Crystal record: Sn5C4Ge (R3m)

Sn5C4Ge was modelled from Si5C4Ge (R3m; itself made from Si by substitution) by replacing Si by Sn.

VASP relaxed the cell in rev-vdW-DF2, with PBE PAW potentials (C, Ge_d, Sn_d), a 520 eV cutoff, Gaussian smearing of 0.1 eV.

Computing times, on virtual CPUs of a shared server
Method | k-points | One run
rev-vdW-DF2 (VASP) | 11×11×11 | 5.1 min on 16 CPUs
r2SCAN+rVV10 (VASP) | 11×11×11 | 31 min on 6 CPUs
One run is the wall time to compute the 10-atom cell from scratch, at fixed geometry with those k-points, plus any analysis of its bands, orbitals and charges, which differs between methods.

A machine-learned potential finds that this structure, once disturbed, distorts and gains at least 322 meV per atom. The density of states is a broadened average over interpolated bands, and can be 20% or more from the value at the Fermi level itself. The formation energy's elemental references include diamond-cubic C.

The crystal is trigonal, R3m (No. 160, hexagonal axes), with a = 3.263 Å, c = 61.543 Å. Its sites are C 3a (0, 0, 0.0409), 3a (0, 0, 0.4955), 3a (0, 0, 0.6568), 3a (0, 0, 0.3154); Sn 3a (0, 0, 0.6927), 3a (0, 0, 0.4601), 3a (0, 0, 0.8446), 3a (0, 0, 0.2786), 3a (0, 0, 0.8928); Ge 3a (0, 0, 0.0725).

In rev-vdW-DF2 it is unstable against its elements.

Property | rev-vdW-DF2
Formation energy (eV/atom) | 0.986
Volume per atom (Å³) | 18.92
Density of states at E_F (states/eV per atom) | 0.33

It has no band gap in rev-vdW-DF2, and the states at the Fermi level are mainly Sn p and C p.